Relaxed structures: C10H10I2N2Pd

In C10H10I2N2Pd, every I atom was replaced by Cl, Br or At. Each began in the structure of C10H10I2N2Pd, and the atoms and the lattice relaxed within its symmetry.

C10H10I2N2Pd (C2/m), relaxed in r2SCAN+rVV10:
{"group": "C2/m", "cell": {"a": 7.579, "b": 15.217, "c": 5.521, "beta": 93.82}, "sites": [["C", "4h", 0, 0.3148, 0.5], ["C", "8j", 0.0641, 0.1773, 0.3151], ["C", "8j", 0.0665, 0.2683, 0.3101], ["H", "4h", 0, 0.3861, 0.5], ["H", "8j", 0.115, 0.1377, 0.1721], ["H", "8j", 0.1221, 0.3024, 0.1606], ["I", "4i", 0.2408, 0.5, 0.1547], ["N", "4h", 0, 0.1329, 0.5], ["Pd", "2c", 0, 0, 0.5]]}

C10H10Cl2N2Pd (C2/m), relaxed in rVV10:
{"group": "C2/m", "cell": {"a": 7.396, "b": 14.321, "c": 5.381, "beta": 91.08}, "sites": [["C", "4h", 0, 0.3361, 0.5], ["C", "8j", 0.0683, 0.1893, 0.3056], ["C", "8j", 0.0712, 0.2865, 0.301], ["Cl", "4i", 0.2165, 0, 0.8301], ["H", "4h", 0, 0.4121, 0.5], ["H", "8j", 0.1204, 0.1465, 0.1554], ["H", "8j", 0.1302, 0.3235, 0.1458], ["N", "4h", 0, 0.142, 0.5], ["Pd", "2c", 0, 0, 0.5]]}

C10H10Br2N2Pd (C2/m), relaxed in rVV10:
{"group": "C2/m", "cell": {"a": 7.385, "b": 14.728, "c": 5.429, "beta": 92.64}, "sites": [["Br", "4i", 0.2408, 0, 0.8443], ["C", "4h", 0, 0.3275, 0.5], ["C", "8j", 0.0666, 0.1846, 0.3088], ["C", "8j", 0.0689, 0.2791, 0.304], ["H", "4h", 0, 0.4015, 0.5], ["H", "8j", 0.119, 0.1432, 0.1616], ["H", "8j", 0.1263, 0.315, 0.1506], ["N", "4h", 0, 0.1384, 0.5], ["Pd", "2c", 0, 0, 0.5]]}

C10H10At2N2Pd (C2/m), relaxed in rVV10:
{"group": "C2/m", "cell": {"a": 7.655, "b": 15.493, "c": 5.548, "beta": 93.69}, "sites": [["At", "4i", 0.2282, 0.5, 0.1378], ["C", "4h", 0, 0.3132, 0.5], ["C", "8j", 0.064, 0.1772, 0.3148], ["C", "8j", 0.0659, 0.267, 0.3097], ["H", "4h", 0, 0.3836, 0.5], ["H", "8j", 0.1154, 0.1383, 0.1716], ["H", "8j", 0.1205, 0.3008, 0.1595], ["N", "4h", 0, 0.1328, 0.5], ["Pd", "2c", 0, 0, 0.5]]}
